Computed properties of YGaN2 (P3m1)

YGaN2 was built from InGaN2 (P3m1; itself made from GaN by substitution) by replacing In by Y.

Structure relaxed by PBEsol in our DFT code. Also run on that structure: the hybrid HSEsol (our DFT code) and r2SCAN (VASP). Relaxed separately: the machine-learned potential MACE-MPA-0.

Computing times, on virtual CPUs of a shared Intel Xeon (Granite Rapids) server
Method | k-points | One run
PBEsol (our DFT code) | 13×13×7 | 55 s on 1 CPU
r2SCAN (VASP) | 13×13×7 | not given
HSEsol (our DFT code) | 8×8×4 | 3.3 min on 1 CPU
MACE-MPA-0 | n/a | under 1 s on 1 CPU
One run is the wall time to compute the 4-atom cell from scratch, at fixed geometry with those k-points, plus any analysis of its bands, orbitals and charges, which differs between methods.

The crystal is trigonal (P3m1). Its primitive cell in extended XYZ format, in Å:
4
Lattice="3.5199 0 0 -1.76 3.0483 0 0 0 5.45" pbc="T T T"
N 0 0 4.956
N 1.76 1.016 1.926
Ga 1.76 1.016 0.011
Y 0 0 2.646

Y has 4 N at 2.16 to 2.31 Å; Ga has 4 N at 1.91 to 2.09 Å.

Property | Method and value
Band gap (eV) | PBEsol gives 0.92, HSEsol gives 1.98, r2SCAN gives 1.33
Formation energy (eV/atom) | PBEsol gives −0.900, MACE-MPA-0 gives −0.892
Volume per atom (Å³) | PBEsol gives 14.62, MACE-MPA-0 gives 15.34
Bulk modulus (GPa) | PBEsol gives 129, MACE-MPA-0 gives 96
Harmonic-mean electron mass (m_e) | PBEsol gives 0.141
Shear modulus (GPa) | PBEsol gives 37, MACE-MPA-0 gives 35
Debye temperature from elasticity (K) | PBEsol gives 364, MACE-MPA-0 gives 355
Highest TO phonon at Γ (cm⁻¹) | PBEsol gives 630, MACE-MPA-0 gives 520

In PBEsol the gap is indirect; the valence edge is mainly N p; the conduction edge is mainly N s and Ga s.

At 0 K, PBEsol finds no imaginary vibration at the zone centre.